Relaxed structures: Mg2Zn4SSe5

The amount of Al in Mg2Zn4SSe5 was varied, by putting it in place of one Zn atom (site 4 of 4) in cells of 48 and 12 atoms. In each cell the atoms and the lattice relaxed.

Mg2Zn4SSe5 (P3m1), relaxed in SOGGA (VASP):
{"group": "P3m1", "cell": {"a": 3.994, "c": 19.821}, "sites": [["Mg", "1b", "1/3", "2/3", 0.3367], ["Mg", "1c", "2/3", "1/3", 0.1574], ["S", "1b", "1/3", "2/3", 0.8691], ["Se", "1b", "1/3", "2/3", 0.2076], ["Se", "1b", "1/3", "2/3", 0.5493], ["Se", "1c", "2/3", "1/3", 0.0277], ["Se", "1c", "2/3", "1/3", 0.3862], ["Se", "1c", "2/3", "1/3", 0.7129], ["Zn", "1b", "1/3", "2/3", 0.6722], ["Zn", "1b", "1/3", "2/3", 0.9859], ["Zn", "1c", "2/3", "1/3", 0.5087], ["Zn", "1c", "2/3", "1/3", 0.8362]]}

Mg2Zn4SSe5 (P3m1), relaxed in r2SCAN0 (our DFT code):
{"group": "P3m1", "cell": {"a": 4.024, "c": 19.877}, "sites": [["Mg", "1b", "1/3", "2/3", 0.3363], ["Mg", "1c", "2/3", "1/3", 0.1591], ["S", "1b", "1/3", "2/3", 0.8701], ["Se", "1b", "1/3", "2/3", 0.2074], ["Se", "1b", "1/3", "2/3", 0.5481], ["Se", "1c", "2/3", "1/3", 0.0296], ["Se", "1c", "2/3", "1/3", 0.384], ["Se", "1c", "2/3", "1/3", 0.7124], ["Zn", "1b", "1/3", "2/3", 0.6717], ["Zn", "1b", "1/3", "2/3", 0.9877], ["Zn", "1c", "2/3", "1/3", 0.5073], ["Zn", "1c", "2/3", "1/3", 0.8363]]}

Mg2Zn4SSe5 (P3m1), relaxed in HSE06 (our DFT code):
{"group": "P3m1", "cell": {"a": 4.051, "c": 19.974}, "sites": [["Mg", "1b", "1/3", "2/3", 0.3362], ["Mg", "1c", "2/3", "1/3", 0.1593], ["S", "1b", "1/3", "2/3", 0.8703], ["Se", "1b", "1/3", "2/3", 0.2073], ["Se", "1b", "1/3", "2/3", 0.5478], ["Se", "1c", "2/3", "1/3", 0.03], ["Se", "1c", "2/3", "1/3", 0.3835], ["Se", "1c", "2/3", "1/3", 0.7124], ["Zn", "1b", "1/3", "2/3", 0.6716], ["Zn", "1b", "1/3", "2/3", 0.9881], ["Zn", "1c", "2/3", "1/3", 0.507], ["Zn", "1c", "2/3", "1/3", 0.8365]]}

Al substituting for Zn (site 4 of 4) in Mg2Zn4SSe5 (P3m1), 6.25% Al, relaxed in r2SCAN (our DFT code):
{"group": "P3m1", "cell": {"a": 8.089, "c": 19.883}, "sites": [["Al", "1a", 0, 0, 0.5102], ["Mg", "1a", 0, 0, 0.1573], ["Mg", "1b", "1/3", "2/3", 0.3336], ["Mg", "3d", 0.3357, 0.1678, 0.336], ["Mg", "3d", 0.5003, 0.0007, 0.158], ["S", "1b", "1/3", "2/3", 0.8692], ["S", "3d", 0.3336, 0.1668, 0.8692], ["Se", "1a", 0, 0, 0.0284], ["Se", "1a", 0, 0, 0.3881], ["Se", "1a", 0, 0, 0.7132], ["Se", "1b", "1/3", "2/3", 0.2058], ["Se", "1b", "1/3", "2/3", 0.5492], ["Se", "3d", 0.0018, 0.5009, 0.3834], ["Se", "3d", 0.3302, 0.1651, 0.5476], ["Se", "3d", 0.3322, 0.1661, 0.2077], ["Se", "3d", 0.5, 0.0001, 0.0288], ["Se", "3d", 0.5002, 0.0003, 0.712], ["Zn", "1a", 0, 0, 0.8387], ["Zn", "1b", "1/3", "2/3", 0.6739], ["Zn", "1b", "1/3", "2/3", 0.987], ["Zn", "3d", 0, 0.5, 0.8376], ["Zn", "3d", 0.0067, 0.5033, 0.5064], ["Zn", "3d", 0.3319, 0.1659, 0.6748], ["Zn", "3d", 0.3338, 0.1669, 0.9869]]}

Al substituting for Zn (site 4 of 4) in Mg2Zn4SSe5 (P3m1), 6.25% Al, relaxed in PBEsol (our DFT code):
{"group": "P3m1", "cell": {"a": 8.042, "c": 19.833}, "sites": [["Al", "1a", 0, 0, 0.5115], ["Mg", "1a", 0, 0, 0.1562], ["Mg", "1b", "1/3", "2/3", 0.3335], ["Mg", "3d", 0.3355, 0.1678, 0.3362], ["Mg", "3d", 0.5005, 0.0009, 0.1569], ["S", "1b", "1/3", "2/3", 0.8686], ["S", "3d", 0.3335, 0.1667, 0.8686], ["Se", "1a", 0, 0, 0.0271], ["Se", "1a", 0, 0, 0.3892], ["Se", "1a", 0, 0, 0.7134], ["Se", "1b", "1/3", "2/3", 0.2057], ["Se", "1b", "1/3", "2/3", 0.5502], ["Se", "3d", 0.0021, 0.5011, 0.3848], ["Se", "3d", 0.3322, 0.1661, 0.2078], ["Se", "3d", 0.3328, 0.1664, 0.5486], ["Se", "3d", 0.5001, 0.0001, 0.0275], ["Se", "3d", 0.5001, 0.0002, 0.7125], ["Zn", "1a", 0, 0, 0.8386], ["Zn", "1b", "1/3", "2/3", 0.6744], ["Zn", "1b", "1/3", "2/3", 0.9861], ["Zn", "3d", 0.0001, 0.5, 0.8376], ["Zn", "3d", 0.0069, 0.5035, 0.5071], ["Zn", "3d", 0.3321, 0.1661, 0.6751], ["Zn", "3d", 0.3337, 0.1669, 0.9859]]}

Al substituting for Zn (site 4 of 4) in Mg2Zn4SSe5 (P3m1), 6.25% Al, relaxed in SOGGA (VASP):
{"group": "P3m1", "cell": {"a": 8.02, "c": 19.781}, "sites": [["Al", "1a", 0, 0, 0.512], ["Mg", "1a", 0, 0, 0.1558], ["Mg", "1b", "1/3", "2/3", 0.3334], ["Mg", "3d", 0.3354, 0.1677, 0.3362], ["Mg", "3d", 0.5006, 0.0011, 0.1565], ["S", "1b", "1/3", "2/3", 0.8683], ["S", "3d", 0.3335, 0.1667, 0.8682], ["Se", "1a", 0, 0, 0.0266], ["Se", "1a", 0, 0, 0.3897], ["Se", "1a", 0, 0, 0.7134], ["Se", "1b", "1/3", "2/3", 0.2055], ["Se", "1b", "1/3", "2/3", 0.5506], ["Se", "3d", 0.0023, 0.5011, 0.3851], ["Se", "3d", 0.3321, 0.1661, 0.2078], ["Se", "3d", 0.3336, 0.1668, 0.549], ["Se", "3d", 0.5001, 0.0001, 0.027], ["Se", "3d", 0.5002, 0.0003, 0.7127], ["Zn", "1a", 0, 0, 0.8386], ["Zn", "1b", "1/3", "2/3", 0.6749], ["Zn", "1b", "1/3", "2/3", 0.9857], ["Zn", "3d", 0, 0.5, 0.8378], ["Zn", "3d", 0.007, 0.5035, 0.5074], ["Zn", "3d", 0.3322, 0.1661, 0.6752], ["Zn", "3d", 0.3337, 0.1669, 0.9856]]}

Al substituting for Zn (site 4 of 4) in Mg2Zn4SSe5 (P3m1), 6.25% Al, relaxed in r2SCAN+D3(BJ) (our DFT code):
{"group": "P3m1", "cell": {"a": 8.042, "c": 19.782}, "sites": [["Al", "1a", 0, 0, 0.5105], ["Mg", "1a", 0, 0, 0.157], ["Mg", "1b", "1/3", "2/3", 0.3335], ["Mg", "3d", 0.3354, 0.1677, 0.3359], ["Mg", "3d", 0.5004, 0.0009, 0.1578], ["S", "1b", "1/3", "2/3", 0.869], ["S", "3d", 0.3336, 0.1668, 0.8691], ["Se", "1a", 0, 0, 0.0283], ["Se", "1a", 0, 0, 0.3883], ["Se", "1a", 0, 0, 0.7132], ["Se", "1b", "1/3", "2/3", 0.2058], ["Se", "1b", "1/3", "2/3", 0.5494], ["Se", "3d", 0.0018, 0.5009, 0.3835], ["Se", "3d", 0.3309, 0.1655, 0.5478], ["Se", "3d", 0.3321, 0.1661, 0.2077], ["Se", "3d", 0.5001, 0.0001, 0.0287], ["Se", "3d", 0.5002, 0.0003, 0.7121], ["Zn", "1a", 0, 0, 0.8387], ["Zn", "1b", "1/3", "2/3", 0.674], ["Zn", "1b", "1/3", "2/3", 0.9869], ["Zn", "3d", 0, 0.5, 0.8377], ["Zn", "3d", 0.0064, 0.5032, 0.5065], ["Zn", "3d", 0.3321, 0.166, 0.6748], ["Zn", "3d", 0.3338, 0.1669, 0.9868]]}

Al substituting for Zn (site 4 of 4) in Mg2Zn4SSe5 (P3m1), 6.25% Al, relaxed in HSE06 (our DFT code):
{"group": "P3m1", "cell": {"a": 8.132, "c": 20.001}, "sites": [["Al", "1a", 0, 0, 0.5099], ["Mg", "1a", 0, 0, 0.158], ["Mg", "1b", "1/3", "2/3", 0.3332], ["Mg", "3d", 0.3348, 0.1674, 0.3354], ["Mg", "3d", 0.5005, 0.0009, 0.1585], ["S", "1b", "1/3", "2/3", 0.8704], ["S", "3d", 0.3335, 0.1668, 0.8702], ["Se", "1a", 0, 0, 0.0295], ["Se", "1a", 0, 0, 0.3872], ["Se", "1a", 0, 0, 0.713], ["Se", "1b", "1/3", "2/3", 0.2056], ["Se", "1b", "1/3", "2/3", 0.548], ["Se", "3d", 0.0001, 0.5, 0.7124], ["Se", "3d", 0.0015, 0.5007, 0.3821], ["Se", "3d", 0.3317, 0.1659, 0.5471], ["Se", "3d", 0.3323, 0.1662, 0.2074], ["Se", "3d", 0.5001, 0.0003, 0.0299], ["Zn", "1a", 0, 0, 0.8388], ["Zn", "1b", "1/3", "2/3", 0.6731], ["Zn", "1b", "1/3", "2/3", 0.988], ["Zn", "3d", 0.0002, 0.5001, 0.8382], ["Zn", "3d", 0.0047, 0.5023, 0.5052], ["Zn", "3d", 0.3331, 0.1665, 0.6743], ["Zn", "3d", 0.3337, 0.1668, 0.9877]]}

Al substituting for Zn (site 4 of 4) in Mg2Zn4SSe5 (P3m1), 25% Al, spin-polarized, relaxed in r2SCAN (our DFT code):
12
Lattice="2.0574 -3.5635 0 -4.1148 0 0 0 0 -19.5548" pbc="T T T"
Zn -2.057 -1.188 -19.305
S -2.057 -1.188 -16.964
Zn 0 -2.376 -16.365
Se 0 -2.376 -13.859
Zn -2.057 -1.188 -13.188
Se -2.057 -1.188 -10.644
Al 0 -2.376 -10.018
Se 0 -2.376 -7.551
Mg -2.057 -1.188 -6.606
Se -2.057 -1.188 -4.057
Mg 0 -2.376 -3.112
Se 0 -2.376 -0.547

Al substituting for Zn (site 4 of 4) in Mg2Zn4SSe5 (P3m1), 25% Al, spin-polarized, relaxed in PBEsol (our DFT code):
12
Lattice="2.043 -3.5386 0 -4.0861 0 0 0 0 -19.5519" pbc="T T T"
Zn -2.043 -1.18 -19.285
S -2.043 -1.18 -16.952
Zn 0 -2.359 -16.37
Se 0 -2.359 -13.873
Zn -2.043 -1.18 -13.215
Se -2.043 -1.18 -10.676
Al 0 -2.359 -10.015
Se 0 -2.359 -7.567
Mg -2.043 -1.18 -6.593
Se -2.043 -1.18 -4.052
Mg 0 -2.359 -3.083
Se 0 -2.359 -0.519

Al substituting for Zn (site 4 of 4) in Mg2Zn4SSe5 (P3m1), 25% Al, spin-polarized, relaxed in SOGGA (VASP):
12
Lattice="2.0384 -3.5306 0 -4.0767 0 0 0 0 -19.457" pbc="T T T"
Zn -2.038 -1.177 -19.183
S -2.038 -1.177 -16.857
Zn 0 -2.354 -16.285
Se 0 -2.354 -13.798
Zn -2.038 -1.177 -13.146
Se -2.038 -1.177 -10.63
Al 0 -2.354 -9.985
Se 0 -2.354 -7.544
Mg -2.038 -1.177 -6.572
Se -2.038 -1.177 -4.034
Mg 0 -2.354 -3.067
Se 0 -2.354 -0.506

Al substituting for Zn (site 4 of 4) in Mg2Zn4SSe5 (P3m1), 25% Al, spin-polarized, relaxed in r2SCAN+D3(BJ) (our DFT code):
12
Lattice="2.0439 -3.5401 0 -4.0877 0 0 0 0 -19.442" pbc="T T T"
Zn -2.044 -1.18 -19.191
S -2.044 -1.18 -16.86
Zn 0 -2.36 -16.269
Se 0 -2.36 -13.777
Zn -2.044 -1.18 -13.108
Se -2.044 -1.18 -10.585
Al 0 -2.36 -9.962
Se 0 -2.36 -7.514
Mg -2.044 -1.18 -6.572
Se -2.044 -1.18 -4.037
Mg 0 -2.36 -3.094
Se 0 -2.36 -0.543
